Relaxed structures: BaSn2Te3

One point defect at a time was put into BaSn2Te3: Sn-on-Te antisite (next to 2 Ba and 4 Sn); Ba vacancy; Te interstitial. The perfect cell has 24 atoms. Its lattice was held, and the atoms relaxed.

BaSn2Te3 (Pmc21), relaxed in r2SCAN:
{"group": "Pmc2_1", "cell": {"a": 4.455, "b": 11.96, "c": 8.175}, "sites": [["Ba", "2a", 0, 0.1295, 0.4971], ["Sn", "2a", 0, 0.1854, 0.04], ["Sn", "2b", 0.5, 0.4928, 0.0025], ["Te", "2a", 0, 0.3762, 0.8187], ["Te", "2b", 0.5, 0.07, 0.8201], ["Te", "2b", 0.5, 0.3001, 0.2754]]}

BaSn2Te3 (Pmc21), relaxed in PBEsol:
{"group": "Pmc2_1", "cell": {"a": 4.386, "b": 11.667, "c": 7.988}, "sites": [["Ba", "2a", 0, 0.1319, 0.4982], ["Sn", "2a", 0, 0.1795, 0.0398], ["Sn", "2b", 0.5, 0.496, 0.015], ["Te", "2a", 0, 0.378, 0.8158], ["Te", "2b", 0.5, 0.0631, 0.8146], ["Te", "2b", 0.5, 0.2976, 0.2703]]}

A neutral Sn-on-Te antisite (next to 2 Ba and 4 Sn) in BaSn2Te3 (Pmc21), 24-atom cell, relaxed in r2SCAN:
24
Lattice="-8.9102 0 0 4.4551 0 8.1754 0 11.9599 0" pbc="T T T"
Ba -4.46 1.523 0.1
Ba 0.005 1.523 0.1
Sn -6.683 6.117 0.065
Sn -4.542 9.787 0.321
Sn 0.087 9.787 0.321
Te -2.228 8.29 2.143
Te -6.683 8.38 2.173
Te -4.439 4.499 2.519
Te -0.016 4.499 2.519
Te -2.228 0.68 2.668
Te -6.683 0.798 2.666
Sn -2.228 5.906 4.039
Ba -4.47 10.402 4.066
Ba 0.015 10.402 4.066
Sn 2.228 5.625 4.175
Sn -4.514 2.365 4.526
Sn 0.059 2.365 4.526
Te -2.228 3.547 6.309
Sn 2.228 3.51 6.279
Te -4.418 7.507 6.673
Te -0.037 7.507 6.673
Te -2.228 11.142 6.71
Te 2.228 11.213 6.686
Sn 2.228 6.143 8.096

A neutral Sn-on-Te antisite (next to 2 Ba and 4 Sn) in BaSn2Te3 (Pmc21), 24-atom cell, relaxed in PBEsol:
24
Lattice="-8.7724 0 0 4.3862 0 7.9881 0 11.6668 0" pbc="T T T"
Sn -2.193 5.828 0.03
Ba -4.402 1.547 0.094
Ba 0.015 1.547 0.094
Sn -6.579 5.899 0.112
Sn -4.427 9.575 0.329
Sn 0.041 9.575 0.329
Te -2.193 8.171 2.086
Te -6.579 8.164 2.185
Te -4.351 4.454 2.41
Te -0.036 4.454 2.41
Te -2.193 0.594 2.548
Te -6.579 0.698 2.579
Ba -4.383 10.116 4.027
Ba -0.003 10.116 4.027
Sn 2.193 5.59 4.093
Sn -2.193 5.823 4.08
Sn -4.446 2.228 4.352
Sn 0.06 2.228 4.352
Sn 2.193 3.408 6.083
Te -2.193 3.466 6.127
Te -4.367 7.259 6.488
Te -0.019 7.259 6.488
Te -2.193 10.977 6.534
Te 2.193 11.023 6.547

A neutral Ba vacancy in BaSn2Te3 (Pmc21), 24-atom cell, relaxed in r2SCAN:
23
Lattice="-8.9102 0 0 4.4551 0 8.1754 0 11.9599 0" pbc="T T T"
Ba -4.455 1.655 0.036
Sn -6.71 6.118 0.058
Sn -2.201 6.118 0.058
Sn -4.455 9.738 0.22
Sn 0 9.975 0.213
Te -6.679 8.342 2.205
Te -2.231 8.342 2.205
Te -4.455 4.51 2.619
Te 0 4.519 2.563
Te -6.622 0.784 2.727
Te -2.288 0.784 2.727
Ba 0 10.353 4.031
Ba -4.455 10.299 4.11
Sn -2.185 5.818 4.151
Sn 2.185 5.818 4.151
Sn 0 2.234 4.338
Sn -4.455 2.228 4.461
Te -2.284 3.556 6.256
Te 2.284 3.556 6.256
Te 0 7.4 6.667
Te -4.455 7.51 6.724
Te -2.181 11.141 6.738
Te 2.181 11.141 6.738

A neutral Ba vacancy in BaSn2Te3 (Pmc21), 24-atom cell, relaxed in PBEsol:
23
Lattice="-8.7724 0 0 4.3862 0 7.9881 0 11.6668 0" pbc="T T T"
Ba -4.386 1.641 0.058
Sn -6.611 5.872 0.134
Sn -2.162 5.872 0.134
Sn -4.386 9.549 0.215
Sn 0 9.773 0.245
Te -6.575 8.177 2.125
Te -2.197 8.177 2.125
Te -4.386 4.441 2.512
Te 0 4.496 2.49
Te -6.568 0.669 2.579
Te -2.204 0.669 2.579
Ba -4.386 10.047 4.04
Ba 0 10.057 4.002
Sn 0 2.147 4.205
Sn -2.171 5.752 4.152
Sn 2.171 5.752 4.152
Sn -4.386 2.093 4.317
Te -2.252 3.43 6.102
Te 2.252 3.43 6.102
Te 0 7.167 6.487
Te -4.386 7.278 6.543
Te -2.167 10.985 6.558
Te 2.167 10.985 6.558

A neutral Te interstitial in BaSn2Te3 (Pmc21), 24-atom cell, relaxed in r2SCAN:
25
Lattice="-8.9102 0 0 4.4551 0 8.1754 0 11.9599 0" pbc="T T T"
Ba -8.821 1.378 0.006
Sn -6.436 6.138 0.103
Sn -2.296 6.138 0.103
Ba -4.366 1.614 0.167
Sn -4.366 9.722 0.159
Sn 0.089 9.784 0.473
Te 0.089 4.55 1.068
Te -6.597 8.364 2.341
Te -2.135 8.364 2.341
Te -4.366 4.494 2.58
Te -6.643 0.913 2.743
Te -2.089 0.913 2.743
Te 0.089 4.792 3.764
Ba 0.089 10.413 4.124
Ba -4.366 10.473 4.098
Sn -6.239 6.178 4.4
Sn -2.493 6.178 4.4
Sn -4.366 2.283 4.493
Sn 0.089 2.053 4.742
Te 0.089 7.641 6.312
Te -2.167 3.582 6.452
Te 2.346 3.582 6.452
Te -2.125 11.161 6.766
Te 2.303 11.161 6.766
Te -4.366 7.578 6.852

A neutral Te interstitial in BaSn2Te3 (Pmc21), 24-atom cell, relaxed in PBEsol:
25
Lattice="-8.7724 0 0 4.3862 0 7.9881 0 11.6668 0" pbc="T T T"
Ba -4.298 1.564 0.155
Sn -6.252 5.977 0.168
Sn -2.345 5.977 0.168
Sn -4.298 9.495 0.208
Sn 0.088 9.626 0.484
Te 0.088 4.484 1.015
Te -6.495 8.187 2.263
Te -2.102 8.187 2.263
Te -4.298 4.37 2.435
Te -6.537 0.83 2.644
Te -2.06 0.83 2.644
Te 0.088 4.672 3.722
Ba -4.298 10.187 4.038
Ba 0.088 10.162 4.024
Sn -4.298 2.162 4.376
Sn -6.118 6.032 4.381
Sn -2.479 6.032 4.381
Sn 0.088 1.929 4.641
Te 0.088 7.435 6.098
Te -2.14 3.487 6.288
Te 2.315 3.487 6.288
Te -2.084 10.941 6.577
Te 2.26 10.941 6.577
Te -4.298 7.425 6.676
Ba -4.298 1.365 7.987
